Relaxed structures: LaPdHg

One point defect at a time was put into LaPdHg: Hg-on-Pd antisite (next to 6 Hg and 3 La); Hg vacancy. The perfect cell has 27 atoms. Its lattice was held, and the atoms relaxed.

LaPdHg (P31m), relaxed in r2SCAN:
{"group": "P31m", "cell": {"a": 7.822, "c": 4.041}, "sites": [["Hg", "3c", 0, 0.7414, 0.5001], ["La", "3c", 0, 0.4009, 0.9999], ["Pd", "1a", 0, 0, 0.0001], ["Pd", "2b", "1/3", "2/3", 0.4999]]}

LaPdHg (started in P31m), relaxed in PBEsol:
{"group": "P-62m", "cell": {"a": 7.711, "c": 4.003}, "sites": [["Hg", "3g", 0, 0.7419, 0.5], ["La", "3f", 0, 0.4011, 0], ["Pd", "1a", 0, 0, 0], ["Pd", "2d", "1/3", "2/3", 0.5]]}

A neutral Hg-on-Pd antisite (next to 6 Hg and 3 La) in LaPdHg (P31m), 27-atom cell, relaxed in r2SCAN:
{"group": "R3m", "cell": {"a": 13.548, "c": 12.123}, "sites": [["Hg", "3a", 0, 0, 0.0039], ["Hg", "9b", 0.085, 0.17, 0.4981], ["Hg", "9b", 0.0882, 0.1763, 0.8302], ["Hg", "9b", 0.0901, 0.1802, 0.1724], ["La", "9b", 0.1964, 0.3927, 0.6657], ["La", "9b", 0.1998, 0.3995, 0.9992], ["La", "9b", 0.2006, 0.4011, 0.3346], ["Pd", "3a", 0, 0, 0.3299], ["Pd", "3a", 0, 0, 0.6674], ["Pd", "18c", 0.0007, 0.3354, 0.1664]]}

A neutral Hg-on-Pd antisite (next to 6 Hg and 3 La) in LaPdHg (P31m), 27-atom cell, relaxed in PBEsol:
{"group": "R3m", "cell": {"a": 13.357, "c": 12.009}, "sites": [["Hg", "3a", 0, 0, 0.0045], ["Hg", "9b", 0.0849, 0.1698, 0.4976], ["Hg", "9b", 0.0875, 0.175, 0.8305], ["Hg", "9b", 0.0898, 0.1795, 0.1724], ["La", "9b", 0.1961, 0.3922, 0.666], ["La", "9b", 0.1994, 0.3989, 0.9991], ["La", "9b", 0.2004, 0.4009, 0.3343], ["Pd", "3a", 0, 0, 0.33], ["Pd", "3a", 0, 0, 0.6666], ["Pd", "18c", 0.0005, 0.3353, 0.1665]]}

A neutral Hg vacancy in LaPdHg (P31m), 27-atom cell, relaxed in r2SCAN:
26
Lattice="-3.9109 -6.7739 4.0411 7.8218 0 4.0411 -3.9109 6.7739 4.0411" pbc="T T T"
Hg -1.011 -1.753 2.041
Hg 2.023 -0.001 2.041
La 1.571 -2.722 4.04
La -3.108 0.027 4.014
Pd 0.012 -0.02 4.022
La 1.531 2.705 4.014
La -2.343 4.058 4.033
La -2.392 -4.084 4.067
La 4.733 0.03 4.067
Pd -3.866 6.695 4.065
Pd -3.92 -2.209 6.04
Hg -5.807 0.022 6.045
Pd 3.873 2.29 6.04
Hg 2.885 5.04 6.045
Hg 2.906 -5.034 6.058
Pd -0.009 -4.52 6.081
Pd 3.919 -2.252 6.081
Hg -1.009 -1.77 6.053
Hg 2.037 -0.011 6.053
Hg -1.003 1.738 6.061
Pd -3.915 2.261 6.071
Pd 0 4.521 6.071
La 1.57 -2.72 8.085
La -3.156 0.003 8.09
Pd 0.002 -0.004 8.07
La 1.575 2.735 8.09

A neutral Hg vacancy in LaPdHg (P31m), 27-atom cell, relaxed in PBEsol:
26
Lattice="-3.8557 -6.6783 4.0032 7.7115 0 4.0032 -3.8557 6.6783 4.0032" pbc="T T T"
Pd 0.027 -0.047 0.056
Hg -0.998 -1.742 2.027
Hg 2.007 -0.007 2.027
La -2.358 -4.029 4.035
La 1.55 -2.684 4
La -3.08 0.024 3.976
Pd -0.009 0.015 3.952
La 4.668 0.028 4.035
La 1.519 2.68 3.976
La -2.304 3.991 4.001
Hg 2.873 -4.975 5.997
Pd -0.001 -4.452 6.022
Pd -3.861 -2.172 5.982
Pd 3.856 -2.225 6.022
Hg -0.984 -1.731 5.976
Hg -5.744 0.016 6.006
Hg 1.991 -0.014 5.976
Hg -0.985 1.707 6.006
Pd -3.861 2.219 6.014
Pd 3.812 2.258 5.982
Pd 0.009 4.453 6.014
Hg 2.859 4.982 6.006
La 1.553 -2.69 8.007
La -3.107 -0.001 8.01
Pd 0.009 -0.016 7.99
La 1.555 2.69 8.01
